Crystal record: Nb5TiC6 (C2/m)

The starting structure is a calculated one from the Alexandria database (agm006137035).

How was it computed?
We optimised the atoms and lattice with plane-wave r2SCAN in our DFT code, keeping the symmetry. We then ran the hybrid HSE06 (our DFT code) on the result. For comparison we relaxed it with PBEsol (our DFT code).

Computing times, on virtual CPUs of a shared AMD EPYC server
Method | k-points | One run
r2SCAN (our DFT code) | 7×7×6 | 70 s on 1 CPU
r2SCAN (VASP) | 7×7×6 | not given
PBEsol (our DFT code) | 7×7×6 | 48 s on 1 CPU
r2SCAN (our DFT code, second run) | 7×7×6 | 48 s on 1 CPU
HSE06 (our DFT code) | 7×7×6 | 2 min on 6 CPUs
One run is the wall time to compute the 12-atom cell from scratch, at fixed geometry with those k-points, plus any analysis of its bands, orbitals and charges, which differs between methods.

The formation energy's elemental references include diamond-cubic C. HSE06 tends to make a metal's bands too wide and its moments too large, so a GGA is often nearer to measurement. The density of states is a broadened average over interpolated bands, and can be 20% or more from the value at the Fermi level itself.

What does the calculation predict?
Property | Method and value
Formation energy (eV/atom) | r2SCAN gives −0.772, PBEsol gives −0.702
Volume per atom (Å³) | r2SCAN gives 11.08, PBEsol gives 10.84
Bulk modulus (GPa) | PBEsol gives 312
Density of states within 0.4 eV of E_F (states/eV per atom) | r2SCAN gives 0.34, HSE06 gives 0.28, PBEsol gives 0.35
Shear modulus (GPa) | PBEsol gives 214
Debye temperature from elasticity (K) | PBEsol gives 797

It has no band gap in r2SCAN, and the states at the Fermi level are mainly Nb d. It has none in HSE06 either. The machine-learned potential PET-OMat-S disagrees on the shear modulus, giving 160 GPa.

What is known of its stability?
At 0 K, PBEsol finds no imaginary vibration at the zone centre.

Where are the atoms?
data_Nb5TiC6
_symmetry_space_group_name_H-M 'C2/m'
_symmetry_Int_Tables_number 12
_cell_length_a 5.463
_cell_length_b 9.456
_cell_length_c 5.458
_cell_angle_alpha 90
_cell_angle_beta 109.48
_cell_angle_gamma 90
loop_
_atom_site_label
_atom_site_fract_x
_atom_site_fract_y
_atom_site_fract_z
C1 0.7532 0 0.2466
C2 0.2472 0.1646 0.2481
Ti1 0 0 0
Nb1 0 0.5 0.5
Nb2 0 0.3332 0
Nb3 0 0.1651 0.5